Relaxed structures: ScCu2InO4

Biaxial strain was applied to ScCu2InO4 in the (0001) plane. Positive strain is tensile. The atoms and the rest of the lattice relaxed, so that the only stress is the imposed one.

ScCu2InO4 (P-3m1), relaxed in r2SCAN (VASP):
{"group": "P-3m1", "cell": {"a": 3.266, "c": 11.503}, "sites": [["Cu", "2d", "1/3", "2/3", 0.2541], ["In", "1a", 0, 0, 0], ["O", "2d", "1/3", "2/3", 0.0942], ["O", "2d", "1/3", "2/3", 0.4127], ["Sc", "1b", 0, 0, 0.5]]}

ScCu2InO4 (P-3m1), relaxed in LDA (SIESTA):
{"group": "P-3m1", "cell": {"a": 3.214, "c": 11.365}, "sites": [["Cu", "2d", "1/3", "2/3", 0.2553], ["In", "1a", 0, 0, 0], ["O", "2d", "1/3", "2/3", 0.0958], ["O", "2d", "1/3", "2/3", 0.4135], ["Sc", "1b", 0, 0, 0.5]]}

ScCu2InO4 (P-3m1), -3% biaxial strain in the (0001) plane, relaxed in r2SCAN (VASP):
{"group": "P-3m1", "cell": {"a": 3.168, "c": 11.703}, "sites": [["Cu", "2d", "1/3", "2/3", 0.2543], ["In", "1a", 0, 0, 0], ["O", "2d", "1/3", "2/3", 0.0968], ["O", "2d", "1/3", "2/3", 0.4106], ["Sc", "1b", 0, 0, 0.5]]}

ScCu2InO4 (P-3m1), -3% biaxial strain in the (0001) plane, relaxed in PBEsol (Quantum ESPRESSO) (doubtful):
{"group": "P-3m1", "cell": {"a": 3.147, "c": 11.63}, "sites": [["Cu", "2d", "1/3", "2/3", 0.2551], ["In", "1a", 0, 0, 0], ["O", "2d", "1/3", "2/3", 0.0976], ["O", "2d", "1/3", "2/3", 0.4111], ["Sc", "1b", 0, 0, 0.5]]}

ScCu2InO4 (P-3m1), -1.5% biaxial strain in the (0001) plane, relaxed in r2SCAN (VASP):
{"group": "P-3m1", "cell": {"a": 3.217, "c": 11.602}, "sites": [["Cu", "2d", "1/3", "2/3", 0.2542], ["In", "1a", 0, 0, 0], ["O", "2d", "1/3", "2/3", 0.0955], ["O", "2d", "1/3", "2/3", 0.4117], ["Sc", "1b", 0, 0, 0.5]]}

ScCu2InO4 (P-3m1), -1.5% biaxial strain in the (0001) plane, relaxed in PBEsol (Quantum ESPRESSO) (doubtful):
{"group": "P-3m1", "cell": {"a": 3.195, "c": 11.524}, "sites": [["Cu", "2d", "1/3", "2/3", 0.255], ["In", "1a", 0, 0, 0], ["O", "2d", "1/3", "2/3", 0.0962], ["O", "2d", "1/3", "2/3", 0.4122], ["Sc", "1b", 0, 0, 0.5]]}

ScCu2InO4 (P-3m1), +1.5% biaxial strain in the (0001) plane, relaxed in r2SCAN (VASP):
{"group": "P-3m1", "cell": {"a": 3.315, "c": 11.404}, "sites": [["Cu", "2d", "1/3", "2/3", 0.2542], ["In", "1a", 0, 0, 0], ["O", "2d", "1/3", "2/3", 0.093], ["O", "2d", "1/3", "2/3", 0.4139], ["Sc", "1b", 0, 0, 0.5]]}

ScCu2InO4 (P-3m1), +1.5% biaxial strain in the (0001) plane, relaxed in PBEsol (Quantum ESPRESSO) (doubtful):
{"group": "P-3m1", "cell": {"a": 3.293, "c": 11.32}, "sites": [["Cu", "2d", "1/3", "2/3", 0.2549], ["In", "1a", 0, 0, 0], ["O", "2d", "1/3", "2/3", 0.0936], ["O", "2d", "1/3", "2/3", 0.4144], ["Sc", "1b", 0, 0, 0.5]]}

ScCu2InO4 (P-3m1), +3% biaxial strain in the (0001) plane, relaxed in r2SCAN (VASP):
{"group": "P-3m1", "cell": {"a": 3.364, "c": 11.306}, "sites": [["Cu", "2d", "1/3", "2/3", 0.2543], ["In", "1a", 0, 0, 0], ["O", "2d", "1/3", "2/3", 0.0919], ["O", "2d", "1/3", "2/3", 0.415], ["Sc", "1b", 0, 0, 0.5]]}

ScCu2InO4 (P-3m1), +3% biaxial strain in the (0001) plane, relaxed in PBEsol (Quantum ESPRESSO) (doubtful):
{"group": "P-3m1", "cell": {"a": 3.341, "c": 11.213}, "sites": [["Cu", "2d", "1/3", "2/3", 0.2548], ["In", "1a", 0, 0, 0], ["O", "2d", "1/3", "2/3", 0.0922], ["O", "2d", "1/3", "2/3", 0.4156], ["Sc", "1b", 0, 0, 0.5]]}

ScCu2InO4 (P-3m1), +3% biaxial strain in the (0001) plane, relaxed in LDA (SIESTA):
{"group": "P-3m1", "cell": {"a": 3.31, "c": 11.163}, "sites": [["Cu", "2d", "1/3", "2/3", 0.2552], ["In", "1a", 0, 0, 0], ["O", "2d", "1/3", "2/3", 0.0931], ["O", "2d", "1/3", "2/3", 0.4158], ["Sc", "1b", 0, 0, 0.5]]}

ScCu2InO4 (P-3m1), +3% biaxial strain in the (0001) plane, other dimensions held, relaxed in r2SCAN (VASP):
{"group": "P-3m1", "cell": {"a": 3.364, "c": 11.504}, "sites": [["Cu", "2d", "1/3", "2/3", 0.2541], ["In", "1a", 0, 0, 0], ["O", "2d", "1/3", "2/3", 0.0926], ["O", "2d", "1/3", "2/3", 0.414], ["Sc", "1b", 0, 0, 0.5]]}

ScCu2InO4 (P-3m1), +3% biaxial strain in the (0001) plane, other dimensions held, relaxed in PBEsol (Quantum ESPRESSO) (doubtful):
{"group": "P-3m1", "cell": {"a": 3.341, "c": 11.421}, "sites": [["Cu", "2d", "1/3", "2/3", 0.2549], ["In", "1a", 0, 0, 0], ["O", "2d", "1/3", "2/3", 0.0933], ["O", "2d", "1/3", "2/3", 0.4147], ["Sc", "1b", 0, 0, 0.5]]}
